Relaxed structures from a DFT study of interstitial Cu in HfO2 (Pca21)

They can include metastable forms and reference structures, such as a clean host or a free molecule. Learned potentials proposed many of the starting structures, and made any amorphous part.

A periodic cell (CuHf32O64, charge +2, net moment 1 μB), relaxed in DD-RSH-CAM:
97
Lattice="10.4923 0 0 5.2462 -10.0601 0 5.2462 0 -10.1175" pbc="T T T"
Hf 13.31 -6.21 -10.113
Hf 18.546 -6.235 -10.099
Hf 8.047 -1.182 -10.097
Hf 13.3 -1.207 -10.104
O 11.919 -5.187 -8.86
O 9.277 -4.818 -8.87
O 14.533 -4.833 -8.861
O 11.885 -0.215 -8.863
O 14.546 -9.884 -8.837
O 19.885 -9.842 -8.8
O 17.159 -5.235 -8.849
O 6.702 -0.138 -8.843
O 16.369 -7.868 -8.351
O 11.245 -7.784 -8.367
O 8.573 -7.222 -8.261
O 13.816 -7.19 -8.318
O 5.984 -2.89 -8.342
O 11.212 -2.871 -8.317
O 8.576 -2.182 -8.308
O 13.85 -2.158 -8.315
Hf 13.021 -8.885 -7.55
Hf 17.916 -8.871 -7.576
Hf 15.551 -6.165 -7.576
Hf 10.376 -6.01 -7.615
Hf 7.704 -3.871 -7.583
Hf 12.969 -3.834 -7.576
Hf 10.303 -1.217 -7.575
Hf 5.125 -1.298 -7.548
Cu 9.943 -8.636 -7.371
O 8.982 -9.883 -6.345
O 14.293 -9.91 -6.292
O 6.47 -5.205 -6.325
O 11.723 -5.178 -6.318
O 9.104 -4.88 -6.326
O 14.339 -4.844 -6.32
O 11.622 -0.154 -6.315
O 6.393 -0.131 -6.304
O 9.869 -7.314 -5.914
O 7.111 -7.865 -5.786
O 15.032 -7.215 -5.804
O 7.142 -2.832 -5.821
O 12.406 -2.826 -5.801
O 4.538 -2.196 -5.79
O 9.775 -2.205 -5.784
O 12.447 -7.887 -5.75
Hf 8.048 -6.222 -5.066
Hf 15.876 -8.877 -4.995
Hf 13.321 -6.216 -5.034
Hf 5.435 -3.875 -5.04
Hf 10.692 -3.84 -5.019
Hf 8.055 -1.206 -5.027
Hf 13.293 -1.189 -5.031
Hf 10.765 -8.874 -4.85
O 9.336 -9.928 -3.778
O 6.703 -5.236 -3.807
O 11.936 -5.222 -3.788
O 9.308 -4.876 -3.807
O 14.569 -4.872 -3.784
O 6.728 -0.18 -3.756
O 11.946 -0.181 -3.798
O 14.566 -9.911 -3.749
O 8.681 -7.276 -3.365
O 13.885 -7.238 -3.263
O 6 -2.873 -3.266
O 11.243 -2.871 -3.25
O 3.371 -2.208 -3.267
O 8.625 -2.213 -3.265
O 6.003 -7.896 -3.231
O 11.286 -7.877 -3.172
Hf 7.748 -8.898 -2.541
Hf 13.023 -8.895 -2.46
Hf 5.108 -6.218 -2.507
Hf 10.349 -6.185 -2.51
Hf 7.733 -3.877 -2.533
Hf 12.99 -3.876 -2.509
Hf 5.109 -1.22 -2.499
Hf 10.357 -1.215 -2.51
O 9.105 -9.893 -1.259
O 6.492 -5.216 -1.267
O 11.739 -5.238 -1.26
O 3.867 -4.872 -1.258
O 9.115 -4.862 -1.276
O 1.259 -0.211 -1.281
O 6.489 -0.2 -1.261
O 14.376 -9.903 -1.218
O 7.186 -7.886 -0.76
O 9.778 -7.221 -0.759
O 12.429 -7.921 -0.673
O 4.543 -7.236 -0.732
O 1.931 -2.866 -0.729
O 7.173 -2.848 -0.742
O 4.545 -2.183 -0.726
O 9.795 -2.196 -0.722
Hf 5.484 -8.913 -0.082
Hf 10.64 -8.916 -0.037
Hf 10.692 -3.881 -0.015
Hf 5.442 -3.85 -0.02

A periodic cell (CuHf32O64, charge +1), relaxed in DD-RSH-CAM:
97
Lattice="10.4923 0 0 5.2462 -10.0601 0 5.2462 0 -10.1175" pbc="T T T"
Hf 13.298 -6.226 -10.103
Hf 18.55 -6.23 -10.098
Hf 8.04 -1.184 -10.102
Hf 13.307 -1.187 -10.113
O 19.797 -9.906 -8.879
O 11.93 -5.173 -8.854
O 14.545 -4.853 -8.854
O 9.292 -4.829 -8.866
O 11.872 -0.224 -8.861
O 14.529 -9.882 -8.849
O 17.169 -5.229 -8.847
O 6.669 -0.151 -8.838
O 11.328 -7.749 -8.435
O 16.422 -7.888 -8.338
O 8.604 -7.219 -8.264
O 13.858 -7.207 -8.314
O 5.974 -2.875 -8.327
O 11.207 -2.873 -8.304
O 8.574 -2.176 -8.308
O 13.846 -2.184 -8.326
Hf 12.999 -8.888 -7.567
Hf 18.018 -8.911 -7.583
Hf 15.577 -6.19 -7.576
Hf 10.378 -6.04 -7.6
Hf 7.703 -3.861 -7.578
Hf 12.978 -3.84 -7.573
Hf 5.094 -1.242 -7.561
Hf 10.309 -1.206 -7.58
Cu 10.008 -8.559 -7.35
O 9.024 -9.937 -6.349
O 14.319 -9.894 -6.314
O 6.48 -5.218 -6.321
O 11.732 -5.188 -6.316
O 14.345 -4.858 -6.321
O 9.11 -4.849 -6.335
O 6.448 -0.189 -6.287
O 11.657 -0.176 -6.322
O 7.148 -7.891 -5.793
O 12.433 -7.891 -5.773
O 9.847 -7.201 -5.75
O 15.04 -7.214 -5.792
O 7.163 -2.863 -5.794
O 12.412 -2.845 -5.788
O 4.543 -2.211 -5.791
O 9.784 -2.187 -5.778
Hf 8.067 -6.227 -5.062
Hf 15.896 -8.888 -5.023
Hf 13.316 -6.213 -5.04
Hf 5.44 -3.877 -5.041
Hf 10.682 -3.845 -5.029
Hf 8.048 -1.193 -5.046
Hf 13.299 -1.2 -5.032
Hf 10.75 -8.882 -4.904
O 9.325 -9.913 -3.784
O 14.557 -9.906 -3.783
O 6.692 -5.231 -3.793
O 11.929 -5.221 -3.788
O 9.299 -4.86 -3.798
O 14.557 -4.869 -3.788
O 6.711 -0.175 -3.757
O 11.935 -0.189 -3.799
O 8.628 -7.237 -3.288
O 13.864 -7.227 -3.263
O 5.987 -2.868 -3.259
O 11.237 -2.87 -3.253
O 3.364 -2.2 -3.254
O 8.609 -2.199 -3.261
O 5.984 -7.901 -3.247
O 11.259 -7.885 -3.191
Hf 7.732 -8.896 -2.538
Hf 13.006 -8.89 -2.48
Hf 5.105 -6.217 -2.516
Hf 10.336 -6.194 -2.514
Hf 7.725 -3.871 -2.524
Hf 12.978 -3.876 -2.509
Hf 5.104 -1.208 -2.502
Hf 10.345 -1.205 -2.526
O 9.097 -9.894 -1.263
O 14.369 -9.901 -1.264
O 6.477 -5.222 -1.258
O 11.727 -5.232 -1.258
O 3.856 -4.871 -1.258
O 9.096 -4.87 -1.265
O 1.241 -0.207 -1.273
O 6.482 -0.193 -1.26
O 7.18 -7.895 -0.769
O 12.429 -7.916 -0.684
O 4.539 -7.234 -0.739
O 9.785 -7.22 -0.74
O 1.927 -2.87 -0.722
O 7.168 -2.857 -0.736
O 4.54 -2.177 -0.72
O 9.791 -2.199 -0.735
Hf 5.46 -8.91 -0.054
Hf 10.649 -8.908 -0.021
Hf 10.678 -3.875 -0.003
Hf 5.442 -3.843 -0.012

A periodic cell (CuHf32O64, net moment 1 μB), relaxed in DD-RSH-CAM:
97
Lattice="10.4923 0 0 5.2462 -10.0601 0 5.2462 0 -10.1175" pbc="T T T"
Hf 13.253 -6.267 -10.052
Hf 18.545 -6.226 -10.1
Hf 15.913 -3.876 -10.101
Hf 10.69 -3.826 -10.115
Hf 8.042 -1.175 -10.106
Hf 13.306 -1.175 -10.114
O 14.524 -9.896 -8.863
O 19.781 -9.863 -8.882
O 9.296 -4.827 -8.864
O 11.882 -0.209 -8.857
O 6.65 -0.144 -8.858
O 17.175 -5.226 -8.842
O 11.953 -5.105 -8.84
O 14.552 -4.86 -8.835
O 11.38 -7.596 -8.641
O 16.444 -7.888 -8.328
O 8.624 -7.219 -8.264
O 13.863 -7.225 -8.281
O 5.973 -2.863 -8.308
O 11.211 -2.842 -8.295
O 8.571 -2.177 -8.305
O 13.854 -2.164 -8.327
Hf 18.06 -8.912 -7.57
Hf 15.575 -6.203 -7.567
Hf 10.379 -6.03 -7.596
Hf 7.695 -3.852 -7.569
Hf 12.995 -3.817 -7.564
Hf 10.303 -1.182 -7.58
Hf 12.913 -8.889 -7.52
Cu 10.13 -8.553 -7.484
Hf 5.106 -1.189 -7.549
O 9.02 -9.953 -6.321
O 14.336 -9.88 -6.318
O 6.485 -5.237 -6.318
O 11.742 -5.198 -6.309
O 14.351 -4.855 -6.312
O 9.122 -4.825 -6.332
O 11.67 -0.182 -6.327
O 6.551 -0.367 -6.226
O 7.155 -7.901 -5.785
O 9.829 -7.174 -5.771
O 15.053 -7.201 -5.77
O 12.413 -2.86 -5.774
O 4.545 -2.224 -5.785
O 9.801 -2.185 -5.771
O 12.463 -7.908 -5.736
O 7.199 -2.926 -5.747
Hf 8.078 -6.227 -5.066
Hf 10.739 -8.926 -5.014
Hf 15.891 -8.896 -5.037
Hf 13.316 -6.205 -5.03
Hf 5.45 -3.88 -5.035
Hf 10.681 -3.856 -5.023
Hf 8.068 -1.211 -5.031
Hf 13.295 -1.213 -5.024
O 9.314 -9.917 -3.798
O 14.545 -9.909 -3.786
O 6.688 -5.244 -3.779
O 11.928 -5.218 -3.779
O 9.3 -4.865 -3.784
O 14.553 -4.866 -3.78
O 11.917 -0.203 -3.81
O 6.697 -0.189 -3.746
O 5.967 -7.912 -3.257
O 8.617 -7.238 -3.296
O 13.854 -7.222 -3.262
O 11.239 -7.882 -3.225
O 5.977 -2.874 -3.243
O 11.231 -2.868 -3.249
O 3.358 -2.2 -3.239
O 8.607 -2.215 -3.229
Hf 7.735 -8.909 -2.574
Hf 12.967 -8.881 -2.5
Hf 5.101 -6.221 -2.52
Hf 10.323 -6.221 -2.504
Hf 7.718 -3.89 -2.505
Hf 12.966 -3.874 -2.498
Hf 5.104 -1.192 -2.513
Hf 10.333 -1.206 -2.524
O 9.093 -9.89 -1.276
O 14.355 -9.9 -1.276
O 11.706 -5.228 -1.251
O 3.839 -4.869 -1.252
O 1.243 -0.215 -1.288
O 6.471 -0.187 -1.25
O 6.446 -5.221 -1.237
O 9.063 -4.887 -1.237
O 7.183 -7.894 -0.844
O 4.509 -7.242 -0.774
O 12.408 -7.898 -0.7
O 9.77 -7.224 -0.716
O 1.923 -2.871 -0.71
O 7.166 -2.845 -0.731
O 4.539 -2.17 -0.717
O 9.793 -2.195 -0.724
Hf 5.47 -8.89 -0.099
Hf 10.642 -8.908 -0.006

A periodic cell (CuHf32O64, charge -1), relaxed in DD-RSH-CAM:
97
Lattice="10.4923 0 0 5.2462 -10.0601 0 5.2462 0 -10.1175" pbc="T T T"
Hf 18.559 -6.233 -10.089
Hf 15.892 -3.887 -10.088
Hf 10.681 -3.829 -10.075
Hf 13.174 -6.344 -9.975
O 14.536 -9.91 -8.888
O 19.793 -9.873 -8.913
O 11.503 -7.467 -8.884
O 11.901 -0.204 -8.86
O 6.656 -0.136 -8.892
O 17.188 -5.233 -8.831
O 11.973 -5.059 -8.804
O 9.315 -4.874 -8.842
O 14.562 -4.878 -8.813
O 16.462 -7.89 -8.315
O 5.972 -2.863 -8.298
O 11.213 -2.819 -8.282
O 8.576 -2.192 -8.322
O 13.865 -2.168 -8.345
O 8.659 -7.251 -8.248
O 13.875 -7.231 -8.206
Cu 10.197 -8.556 -7.686
Hf 18.089 -8.927 -7.555
Hf 15.588 -6.207 -7.555
Hf 7.705 -3.858 -7.569
Hf 13.013 -3.808 -7.555
Hf 5.11 -1.166 -7.552
Hf 10.293 -1.168 -7.583
Hf 12.839 -8.871 -7.494
Hf 10.402 -6.107 -7.521
O 8.98 -10.006 -6.326
O 14.314 -9.877 -6.333
O 6.497 -5.238 -6.305
O 11.768 -5.216 -6.284
O 9.137 -4.806 -6.327
O 14.364 -4.846 -6.297
O 11.649 -0.173 -6.339
O 6.563 -0.401 -6.236
O 7.182 -7.908 -5.771
O 12.404 -2.869 -5.771
O 4.543 -2.237 -5.79
O 9.802 -2.178 -5.76
O 12.506 -7.92 -5.659
O 15.076 -7.179 -5.743
O 7.208 -2.937 -5.742
O 9.833 -7.062 -5.621
Hf 10.712 -8.881 -5.121
Hf 15.879 -8.895 -5.051
Hf 8.068 -6.206 -5.037
Hf 13.326 -6.19 -5.01
Hf 5.454 -3.873 -5.029
Hf 10.673 -3.87 -5.019
Hf 8.059 -1.208 -5.031
Hf 13.285 -1.231 -5.021
O 9.307 -9.905 -3.836
O 14.531 -9.905 -3.804
O 11.924 -5.211 -3.762
O 14.553 -4.855 -3.764
O 9.285 -4.84 -3.756
O 6.677 -0.179 -3.767
O 11.895 -0.216 -3.838
O 6.677 -5.237 -3.748
O 5.949 -7.922 -3.275
O 8.587 -7.216 -3.263
O 11.229 -2.865 -3.251
O 11.212 -7.881 -3.203
O 13.846 -7.207 -3.248
O 5.975 -2.863 -3.245
O 3.351 -2.193 -3.231
O 8.59 -2.212 -3.217
Hf 7.745 -8.928 -2.627
Hf 12.938 -8.869 -2.523
Hf 5.099 -6.224 -2.514
Hf 10.293 -6.23 -2.478
Hf 7.713 -3.893 -2.467
Hf 12.956 -3.874 -2.481
Hf 5.108 -1.171 -2.537
Hf 10.316 -1.209 -2.543
O 9.099 -9.892 -1.303
O 14.354 -9.902 -1.304
O 1.258 -0.241 -1.324
O 6.475 -0.188 -1.259
O 6.413 -5.223 -1.204
O 11.69 -5.231 -1.235
O 3.819 -4.878 -1.238
O 9.039 -4.894 -1.211
O 7.195 -7.916 -0.943
O 4.489 -7.264 -0.803
O 12.406 -7.897 -0.698
O 9.752 -7.228 -0.668
O 1.918 -2.879 -0.699
O 7.159 -2.841 -0.716
O 4.543 -2.177 -0.728
O 9.793 -2.203 -0.736
Hf 5.507 -8.89 -0.17
Hf 10.65 -8.907 -0.002
Hf 2.811 -1.178 -0.006
Hf 8.064 -1.169 -0.009

A periodic cell (CuHf32O64, charge -2, net moment 1 μB), relaxed in DD-RSH-CAM:
97
Lattice="10.4923 0 0 5.2462 -10.0601 0 5.2462 0 -10.1175" pbc="T T T"
Hf 15.963 -8.893 -10.094
Hf 18.525 -6.212 -10.095
Hf 13.259 -6.136 -10.053
Hf 15.916 -3.864 -10.112
Hf 10.616 -3.824 -10.097
Hf 13.303 -1.166 -10.112
Hf 8.01 -1.147 -10.064
Hf 10.753 -8.914 -10.028
O 19.767 -9.888 -8.858
O 11.946 -0.177 -8.869
O 14.631 -10.023 -8.843
O 11.834 -5.239 -8.817
O 17.126 -5.248 -8.843
O 9.25 -4.851 -8.835
O 14.502 -4.809 -8.838
O 6.53 -0.436 -8.748
O 16.41 -7.91 -8.292
O 8.536 -7.187 -8.276
O 5.909 -2.954 -8.261
O 11.212 -2.88 -8.308
O 8.579 -2.242 -8.296
O 13.803 -2.19 -8.29
O 11.104 -7.946 -8.188
O 13.765 -7.033 -8.056
Hf 12.907 -8.88 -7.638
Hf 18.215 -8.903 -7.592
Hf 10.299 -6.199 -7.559
Hf 15.551 -6.2 -7.554
Hf 7.67 -3.879 -7.565
Hf 12.943 -3.9 -7.569
Hf 5.051 -1.221 -7.558
Hf 10.338 -1.24 -7.556
O 14.313 -9.906 -6.357
O 11.721 -0.219 -6.367
O 9.078 -9.906 -6.331
O 6.456 -5.236 -6.277
O 11.698 -5.222 -6.298
O 9.073 -4.859 -6.307
O 14.34 -4.825 -6.27
O 6.447 -0.184 -6.287
O 7.175 -7.921 -5.814
O 9.782 -7.211 -5.785
O 15.049 -7.207 -5.761
O 7.156 -2.869 -5.769
O 12.392 -2.868 -5.795
O 9.779 -2.193 -5.753
O 12.411 -7.891 -5.714
O 4.542 -2.209 -5.735
Hf 15.879 -8.932 -5.151
Hf 8.039 -6.228 -5.051
Hf 8.018 -1.175 -5.063
Hf 13.301 -1.215 -5.07
Hf 10.679 -8.874 -5.048
Hf 13.335 -6.232 -5.009
Hf 5.418 -3.894 -4.99
Hf 10.669 -3.878 -5.021
O 11.874 -0.236 -3.861
O 9.272 -9.912 -3.828
O 14.521 -9.895 -3.829
O 11.945 -5.216 -3.78
O 9.303 -4.87 -3.786
O 6.656 -0.191 -3.783
O 6.722 -5.228 -3.743
O 14.592 -4.901 -3.734
O 5.936 -7.919 -3.472
O 8.646 -7.27 -3.35
O 3.332 -2.202 -3.267
O 8.573 -2.179 -3.254
O 11.224 -7.896 -3.235
O 13.867 -7.228 -3.188
O 11.207 -2.879 -3.24
O 5.964 -2.84 -3.243
Hf 7.629 -8.889 -2.686
Hf 12.961 -8.905 -2.521
Hf 10.324 -6.222 -2.507
Hf 12.978 -3.884 -2.492
Hf 7.701 -3.841 -2.486
Hf 5.065 -1.17 -2.523
Hf 10.313 -1.187 -2.538
Hf 5.207 -6.351 -2.385
O 14.325 -9.911 -1.294
O 9.095 -9.812 -1.313
O 6.889 -7.496 -1.296
O 11.72 -5.222 -1.262
O 9.103 -4.827 -1.271
O 1.205 -0.175 -1.33
O 6.463 -0.197 -1.267
O 6.406 -5.064 -1.241
O 3.828 -4.877 -1.227
O 4.504 -2.164 -0.754
O 12.419 -7.903 -0.717
O 9.84 -7.148 -0.717
O 1.896 -2.861 -0.716
O 7.148 -2.816 -0.703
O 9.79 -2.182 -0.723
O 4.512 -7.232 -0.614
Cu 8.082 -8.598 -0.041

A periodic cell (CuHf32O64, charge -3), relaxed in DD-RSH-CAM:
97
Lattice="10.4923 0 0 5.2462 -10.0601 0 5.2462 0 -10.1175" pbc="T T T"
Hf 10.642 -8.879 -10.089
Hf 15.858 -8.858 -10.07
Hf 13.291 -6.209 -10.089
Hf 10.882 -3.834 -10.027
Hf 16.355 -3.741 -9.955
Hf 8.033 -1.358 -9.976
Hf 13.224 -1.151 -10.027
O 14.663 -4.953 -8.905
O 9.373 -4.885 -8.905
O 14.512 -9.878 -8.808
O 19.732 -9.833 -8.83
O 11.858 -5.413 -8.785
O 17.173 -5.358 -8.802
O 6.613 -0.266 -8.818
O 11.866 -0.202 -8.803
O 11.218 -7.979 -8.272
O 16.468 -7.944 -8.27
O 13.865 -7.271 -8.307
O 8.619 -7.229 -8.302
O 11.157 -2.883 -8.187
O 8.595 -2.057 -8.094
O 13.783 -2.01 -8.1
O 5.854 -2.935 -8.015
Hf 12.974 -3.852 -7.655
Hf 7.752 -3.843 -7.659
Hf 12.956 -8.937 -7.561
Hf 10.352 -6.246 -7.583
Hf 15.62 -6.235 -7.584
Hf 18.214 -8.892 -7.549
Hf 5.062 -1.138 -7.513
Hf 10.345 -1.136 -7.503
O 9.155 -4.885 -6.389
O 14.375 -4.873 -6.394
O 14.363 -9.864 -6.256
O 9.12 -9.85 -6.262
O 6.535 -5.253 -6.35
O 11.774 -5.238 -6.337
O 6.495 -0.203 -6.252
O 11.744 -0.178 -6.255
O 7.194 -7.897 -5.773
O 12.444 -7.906 -5.778
O 9.836 -7.237 -5.755
O 12.469 -2.874 -5.77
O 15.078 -7.222 -5.749
O 7.258 -2.899 -5.717
O 9.843 -2.162 -5.743
O 4.578 -2.145 -5.733
Hf 5.451 -3.869 -5.179
Hf 8.097 -6.224 -5.094
Hf 13.326 -6.218 -5.095
Hf 10.706 -3.874 -5.131
Hf 10.704 -8.915 -4.966
Hf 15.949 -8.901 -4.967
Hf 8.106 -1.205 -4.989
Hf 13.353 -1.205 -4.999
O 6.658 -5.274 -3.852
O 9.303 -4.874 -3.883
O 14.552 -4.872 -3.883
O 11.921 -5.255 -3.815
O 14.656 -9.953 -3.719
O 9.394 -9.937 -3.72
O 6.779 -0.185 -3.714
O 12.013 -0.2 -3.726
O 5.931 -2.899 -3.443
O 11.212 -2.888 -3.403
O 8.627 -7.253 -3.289
O 13.861 -7.239 -3.285
O 3.416 -2.223 -3.251
O 6.004 -7.885 -3.227
O 11.244 -7.873 -3.226
O 8.666 -2.238 -3.241
Hf 7.629 -3.869 -2.685
Hf 5.076 -6.196 -2.559
Hf 12.954 -3.871 -2.613
Hf 7.762 -8.923 -2.451
Hf 10.317 -6.189 -2.536
Hf 12.979 -8.874 -2.446
Hf 5.184 -1.325 -2.358
Hf 10.436 -1.298 -2.409
O 8.935 -4.977 -1.449
O 3.792 -4.888 -1.378
O 6.424 -5.166 -1.302
O 11.73 -5.144 -1.256
O 6.812 -2.426 -1.254
O 9.049 -9.976 -1.204
O 14.281 -9.943 -1.217
O 12.166 -2.518 -1.18
O 1.131 -0.057 -1.247
O 6.391 -0.025 -1.207
O 4.543 -7.226 -0.762
O 9.778 -7.227 -0.764
O 7.167 -7.865 -0.693
O 12.415 -7.825 -0.686
O 4.452 -2.284 -0.606
O 9.761 -2.202 -0.556
Cu 8.411 -3.603 -0.084
Hf 13.339 -6.144 -0.005

A periodic cell (CuHf32O64, charge +2, atomic moments summing to 1 μB), relaxed in r2SCAN:
97
Lattice="10.4923 0 0 5.2462 -10.0601 0 5.2462 0 -10.1175" pbc="T T T"
Hf 10.587 -8.895 -10.085
Hf 16.17 -8.869 -10.112
Hf 18.552 -6.164 -10.112
Hf 10.641 -3.834 -10.114
Hf 7.995 -1.282 -10.079
Hf 13.303 -1.214 -10.109
Cu 13.667 -8.61 -9.896
O 14.603 -9.883 -8.871
O 11.883 -5.191 -8.853
O 17.139 -5.22 -8.858
O 14.503 -4.867 -8.86
O 9.27 -4.838 -8.854
O 19.791 -9.897 -8.826
O 6.682 -0.184 -8.819
O 11.973 -0.168 -8.846
O 13.734 -7.299 -8.418
O 11.153 -7.901 -8.278
O 16.479 -7.877 -8.308
O 8.566 -7.212 -8.323
O 5.953 -2.858 -8.327
O 11.188 -2.837 -8.317
O 8.564 -2.193 -8.307
O 13.817 -2.199 -8.302
Hf 10.286 -6.215 -7.574
Hf 15.563 -6.218 -7.602
Hf 7.678 -3.878 -7.574
Hf 12.911 -3.846 -7.557
Hf 5.053 -1.209 -7.566
Hf 10.311 -1.192 -7.561
Hf 18.215 -8.884 -7.533
Hf 12.827 -8.903 -7.404
O 9.042 -9.904 -6.283
O 14.272 -9.919 -6.311
O 6.418 -5.249 -6.34
O 11.675 -5.235 -6.323
O 9.045 -4.865 -6.32
O 14.304 -4.869 -6.343
O 6.387 -0.196 -6.28
O 11.663 -0.195 -6.327
O 14.953 -7.26 -5.874
O 9.74 -7.231 -5.783
O 7.13 -2.881 -5.78
O 12.375 -2.879 -5.772
O 4.503 -2.207 -5.78
O 9.759 -2.201 -5.786
O 7.126 -7.905 -5.75
O 12.337 -7.89 -5.706
Hf 15.863 -8.901 -5.077
Hf 13.265 -6.192 -5.051
Hf 5.387 -3.882 -5.071
Hf 10.591 -8.897 -4.995
Hf 8.016 -6.218 -5.044
Hf 10.624 -3.881 -5.046
Hf 8.012 -1.218 -5.031
Hf 13.257 -1.216 -5.044
O 14.506 -9.884 -3.792
O 6.624 -5.225 -3.803
O 11.87 -5.247 -3.797
O 9.249 -4.862 -3.794
O 14.495 -4.853 -3.811
O 6.63 -0.209 -3.791
O 11.86 -0.22 -3.812
O 9.235 -9.894 -3.748
O 5.922 -7.89 -3.28
O 13.821 -7.215 -3.278
O 5.931 -2.854 -3.264
O 11.176 -7.92 -3.201
O 8.565 -7.226 -3.249
O 11.175 -2.873 -3.247
O 3.311 -2.188 -3.235
O 8.564 -2.175 -3.241
Hf 7.629 -8.91 -2.619
Hf 12.963 -8.915 -2.572
Hf 7.671 -3.85 -2.56
Hf 5.051 -6.208 -2.534
Hf 10.31 -6.227 -2.521
Hf 12.913 -3.883 -2.55
Hf 5.063 -1.208 -2.521
Hf 10.313 -1.181 -2.514
O 14.307 -9.874 -1.252
O 6.445 -5.191 -1.281
O 11.701 -5.24 -1.267
O 3.833 -4.824 -1.276
O 9.089 -4.793 -1.29
O 6.476 -0.22 -1.276
O 1.175 -0.143 -1.254
O 8.982 -9.818 -1.216
O 12.487 -7.872 -0.754
O 7.107 -7.769 -0.782
O 4.553 -7.19 -0.724
O 9.803 -7.19 -0.669
O 1.895 -2.889 -0.74
O 7.153 -2.872 -0.722
O 9.798 -2.171 -0.705
O 4.52 -2.148 -0.718
Hf 7.998 -6.001 -0.037
Hf 10.662 -3.87 0

A periodic cell (CuHf32O64, charge -2, atomic moments summing to 0.8 μB), relaxed in r2SCAN:
97
Lattice="10.4923 0 0 5.2462 -10.0601 0 5.2462 0 -10.1175" pbc="T T T"
Hf 15.901 -8.904 -10.113
Hf 18.536 -6.222 -10.102
Hf 15.882 -3.886 -10.087
Hf 10.666 -3.842 -10.078
Hf 13.3 -1.167 -10.114
Hf 13.162 -6.347 -9.979
O 14.527 -9.896 -8.884
O 19.765 -9.801 -8.895
O 11.465 -7.492 -8.89
O 17.138 -5.226 -8.854
O 9.27 -4.822 -8.857
O 6.665 -0.186 -8.922
O 11.902 -0.203 -8.857
O 11.956 -5.068 -8.827
O 14.536 -4.868 -8.819
O 16.435 -7.902 -8.297
O 8.527 -7.136 -8.3
O 5.968 -2.866 -8.296
O 11.205 -2.82 -8.276
O 8.567 -2.178 -8.301
O 13.85 -2.161 -8.334
O 13.843 -7.225 -8.194
Hf 18.146 -8.894 -7.555
Cu 10.293 -8.588 -7.627
Hf 15.578 -6.209 -7.573
Hf 7.692 -3.862 -7.588
Hf 12.991 -3.824 -7.57
Hf 10.303 -1.158 -7.588
Hf 12.853 -8.912 -7.513
Hf 10.345 -6.142 -7.523
Hf 5.099 -1.156 -7.537
O 8.97 -10.045 -6.306
O 14.328 -9.878 -6.333
O 6.486 -5.256 -6.317
O 11.769 -5.251 -6.295
O 9.112 -4.803 -6.316
O 14.357 -4.846 -6.309
O 11.662 -0.191 -6.336
O 6.58 -0.436 -6.237
O 12.401 -2.893 -5.767
O 4.543 -2.247 -5.756
O 9.809 -2.185 -5.751
O 7.205 -7.914 -5.746
O 12.494 -7.948 -5.663
O 15.076 -7.185 -5.742
O 7.21 -2.955 -5.723
O 9.844 -7.027 -5.519
Hf 10.686 -8.883 -5.126
Hf 15.888 -8.906 -5.068
Hf 8.058 -6.196 -5.026
Hf 13.31 -6.203 -5.038
Hf 5.449 -3.886 -5.039
Hf 10.665 -3.901 -5.043
Hf 8.064 -1.217 -5.035
Hf 13.265 -1.249 -5.019
O 9.291 -9.896 -3.831
O 14.524 -9.896 -3.807
O 11.906 -5.231 -3.774
O 14.53 -4.854 -3.781
O 6.662 -0.191 -3.771
O 11.879 -0.229 -3.838
O 6.657 -5.246 -3.749
O 9.265 -4.812 -3.743
O 5.931 -7.926 -3.276
O 13.816 -7.208 -3.251
O 11.207 -2.873 -3.255
O 11.185 -7.894 -3.181
O 8.552 -7.201 -3.225
O 5.95 -2.874 -3.23
O 3.33 -2.191 -3.206
O 8.563 -2.203 -3.199
Hf 7.726 -8.933 -2.629
Hf 12.918 -8.876 -2.529
Hf 5.072 -6.228 -2.525
Hf 10.27 -6.23 -2.488
Hf 7.692 -3.894 -2.465
Hf 12.934 -3.882 -2.495
Hf 5.096 -1.17 -2.54
Hf 10.3 -1.211 -2.546
O 9.089 -9.883 -1.302
O 14.332 -9.902 -1.301
O 11.665 -5.226 -1.255
O 3.815 -4.856 -1.256
O 1.246 -0.251 -1.337
O 6.462 -0.2 -1.258
O 6.395 -5.238 -1.213
O 9.014 -4.892 -1.207
O 7.195 -7.925 -0.937
O 4.479 -7.264 -0.815
O 12.393 -7.901 -0.7
O 1.918 -2.884 -0.7
O 7.161 -2.843 -0.702
O 4.555 -2.172 -0.714
O 9.794 -2.196 -0.727
O 9.751 -7.219 -0.65
Hf 5.491 -8.894 -0.169
Hf 2.808 -1.185 -0.016
